Crystal record: Ca2TiSnO6 (R3m)

This crystal was derived from Pb2ZrSnO6 (R3m; itself made from Pb2ZrTiO6 by substitution) by replacing Zr by Ti, then replacing Pb by Ca.

How was it computed?
We optimised the atoms and lattice with plane-wave PBE in Quantum ESPRESSO, keeping the symmetry. We then ran the hybrid HSE06 (VASP) on the result. For comparison we relaxed it with the machine-learned potential MACE-MPA-0.

Computing times, on virtual CPUs of a shared server
Method | k-points | One run
PBE (Quantum ESPRESSO) | 6×6×6 | 2.5 min on 8 CPUs
r2SCAN (VASP) | 6×6×6 | not given
HSE06 (VASP) | 3×3×3 | not given
MACE-MPA-0 | n/a | under 1 s on 1 CPU
One run is the wall time to compute the 10-atom cell from scratch, at fixed geometry with those k-points, plus any analysis of its bands, orbitals and charges, which differs between methods.

A machine-learned potential finds that this structure, once disturbed, distorts and gains at least 106 meV per atom.

What does the calculation predict?
Property | PBE | HSE06 | MACE-MPA-0
Band gap (eV) | 3.05 | 4.60 | n/a
Formation energy (eV/atom) | −2.551 | n/a | −2.742
Volume per atom (Å³) | 12.75 | n/a | 12.74

In PBE the gap is indirect; the valence edge is mainly O p; the conduction edge is mainly Ti d.

What is known of its stability?
At 0 K, MACE-MPA-0 finds it unstable, with imaginary vibration at the zone centre (down to 212i cm⁻¹).

Where are the atoms?
The crystal is trigonal (R3m). Its primitive cell in POSCAR format:
Ca2TiSnO6
1.0
2.8062 1.6202 4.6729
-2.8062 1.6202 4.6729
0 -3.2403 4.6729
O Ti Sn Ca
6 1 1 2
Direct
0.7596 0.2306 0.7596
0.2471 0.7449 0.2471
0.7596 0.7596 0.2306
0.2471 0.2471 0.7449
0.2306 0.7596 0.7596
0.7449 0.2471 0.2471
0.0094 0.0094 0.0094
0.508 0.508 0.508
0.7826 0.7826 0.7826
0.2788 0.2788 0.2788

Ca has 3 O at 2.42 to 2.48 Å; Ti has 6 O at 1.90 to 2.01 Å; Sn has 6 O at 2.01 to 2.09 Å.